Relaxed structures: BaZnGe

Biaxial strain was applied to BaZnGe in the (0001) plane. Positive strain is tensile. Indices refer to the conventional cell of the ordered crystal (P63/mmc). The atoms and the rest of the lattice relaxed, so that the only stress is the imposed one.

BaZnGe (P63/mmc), relaxed in HSEsol (our DFT code):
{"group": "P6_3/mmc", "cell": {"a": 4.41, "c": 9.594}, "sites": [["Ba", "2a", 0, 0, 0], ["Ge", "2d", "1/3", "2/3", 0.75], ["Zn", "2c", "1/3", "2/3", 0.25]]}

BaZnGe (P63/mmc), relaxed in LDA (SIESTA):
{"group": "P6_3/mmc", "cell": {"a": 4.364, "c": 9.414}, "sites": [["Ba", "2a", 0, 0, 0], ["Ge", "2d", "1/3", "2/3", 0.75], ["Zn", "2c", "1/3", "2/3", 0.25]]}

BaZnGe (P63/mmc), +0.8% biaxial strain in the (0001) plane, relaxed in r2SCAN (our DFT code):
{"group": "P6_3/mmc", "cell": {"a": 4.459, "c": 9.724}, "sites": [["Ba", "2a", 0, 0, 0], ["Ge", "2d", "1/3", "2/3", 0.75], ["Zn", "2c", "1/3", "2/3", 0.25]]}

BaZnGe (P63/mmc), +0.8% biaxial strain in the (0001) plane, relaxed in PBEsol (our DFT code):
{"group": "P6_3/mmc", "cell": {"a": 4.41, "c": 9.583}, "sites": [["Ba", "2a", 0, 0, 0], ["Ge", "2d", "1/3", "2/3", 0.75], ["Zn", "2c", "1/3", "2/3", 0.25]]}

BaZnGe (P63/mmc), +0.8% biaxial strain in the (0001) plane, relaxed in HSEsol (our DFT code):
{"group": "P6_3/mmc", "cell": {"a": 4.445, "c": 9.539}, "sites": [["Ba", "2a", 0, 0, 0], ["Ge", "2d", "1/3", "2/3", 0.75], ["Zn", "2c", "1/3", "2/3", 0.25]]}

BaZnGe (P63/mmc), +0.8% biaxial strain in the (0001) plane, relaxed in HSE06 (our DFT code):
{"group": "P6_3/mmc", "cell": {"a": 4.504, "c": 9.657}, "sites": [["Ba", "2a", 0, 0, 0], ["Ge", "2d", "1/3", "2/3", 0.75], ["Zn", "2c", "1/3", "2/3", 0.25]]}

BaZnGe (P63/mmc), +1.6% biaxial strain in the (0001) plane, relaxed in r2SCAN (our DFT code):
{"group": "P6_3/mmc", "cell": {"a": 4.495, "c": 9.668}, "sites": [["Ba", "2a", 0, 0, 0], ["Ge", "2d", "1/3", "2/3", 0.75], ["Zn", "2c", "1/3", "2/3", 0.25]]}

BaZnGe (P63/mmc), +1.6% biaxial strain in the (0001) plane, relaxed in PBEsol (our DFT code):
{"group": "P6_3/mmc", "cell": {"a": 4.445, "c": 9.519}, "sites": [["Ba", "2a", 0, 0, 0], ["Ge", "2d", "1/3", "2/3", 0.75], ["Zn", "2c", "1/3", "2/3", 0.25]]}

BaZnGe (P63/mmc), +1.6% biaxial strain in the (0001) plane, relaxed in HSEsol (our DFT code):
{"group": "P6_3/mmc", "cell": {"a": 4.481, "c": 9.486}, "sites": [["Ba", "2a", 0, 0, 0], ["Ge", "2d", "1/3", "2/3", 0.75], ["Zn", "2c", "1/3", "2/3", 0.25]]}

BaZnGe (P63/mmc), +1.6% biaxial strain in the (0001) plane, relaxed in HSE06 (our DFT code):
{"group": "P6_3/mmc", "cell": {"a": 4.54, "c": 9.608}, "sites": [["Ba", "2a", 0, 0, 0], ["Ge", "2d", "1/3", "2/3", 0.75], ["Zn", "2c", "1/3", "2/3", 0.25]]}

BaZnGe (P63/mmc), +2.4% biaxial strain in the (0001) plane, relaxed in r2SCAN (our DFT code):
{"group": "P6_3/mmc", "cell": {"a": 4.53, "c": 9.615}, "sites": [["Ba", "2a", 0, 0, 0], ["Ge", "2d", "1/3", "2/3", 0.75], ["Zn", "2c", "1/3", "2/3", 0.25]]}

BaZnGe (P63/mmc), +2.4% biaxial strain in the (0001) plane, relaxed in PBEsol (our DFT code):
{"group": "P6_3/mmc", "cell": {"a": 4.48, "c": 9.452}, "sites": [["Ba", "2a", 0, 0, 0], ["Ge", "2d", "1/3", "2/3", 0.75], ["Zn", "2c", "1/3", "2/3", 0.25]]}

BaZnGe (P63/mmc), +2.4% biaxial strain in the (0001) plane, relaxed in HSEsol (our DFT code):
{"group": "P6_3/mmc", "cell": {"a": 4.516, "c": 9.431}, "sites": [["Ba", "2a", 0, 0, 0], ["Ge", "2d", "1/3", "2/3", 0.75], ["Zn", "2c", "1/3", "2/3", 0.25]]}

BaZnGe (P63/mmc), +2.4% biaxial strain in the (0001) plane, relaxed in HSE06 (our DFT code):
{"group": "P6_3/mmc", "cell": {"a": 4.576, "c": 9.557}, "sites": [["Ba", "2a", 0, 0, 0], ["Ge", "2d", "1/3", "2/3", 0.75], ["Zn", "2c", "1/3", "2/3", 0.25]]}

BaZnGe (P63/mmc), +2.4% biaxial strain in the (0001) plane, relaxed in LDA (SIESTA):
{"group": "P6_3/mmc", "cell": {"a": 4.469, "c": 9.201}, "sites": [["Ba", "2a", 0, 0, 0], ["Ge", "2d", "1/3", "2/3", 0.75], ["Zn", "2c", "1/3", "2/3", 0.25]]}

BaZnGe (P63/mmc), +2.4% biaxial strain in the (0001) plane, other dimensions held, relaxed in r2SCAN (our DFT code):
{"group": "P6_3/mmc", "cell": {"a": 4.53, "c": 9.781}, "sites": [["Ba", "2a", 0, 0, 0], ["Ge", "2d", "1/3", "2/3", 0.75], ["Zn", "2c", "1/3", "2/3", 0.25]]}

BaZnGe (P63/mmc), +2.4% biaxial strain in the (0001) plane, other dimensions held, relaxed in PBEsol (our DFT code):
{"group": "P6_3/mmc", "cell": {"a": 4.48, "c": 9.644}, "sites": [["Ba", "2a", 0, 0, 0], ["Ge", "2d", "1/3", "2/3", 0.75], ["Zn", "2c", "1/3", "2/3", 0.25]]}

BaZnGe (P63/mmc), +2.4% biaxial strain in the (0001) plane, other dimensions held, relaxed in HSEsol (our DFT code):
{"group": "P6_3/mmc", "cell": {"a": 4.516, "c": 9.594}, "sites": [["Ba", "2a", 0, 0, 0], ["Ge", "2d", "1/3", "2/3", 0.75], ["Zn", "2c", "1/3", "2/3", 0.25]]}

BaZnGe (P63/mmc), +2.4% biaxial strain in the (0001) plane, other dimensions held, relaxed in HSE06 (our DFT code):
{"group": "P6_3/mmc", "cell": {"a": 4.576, "c": 9.706}, "sites": [["Ba", "2a", 0, 0, 0], ["Ge", "2d", "1/3", "2/3", 0.75], ["Zn", "2c", "1/3", "2/3", 0.25]]}
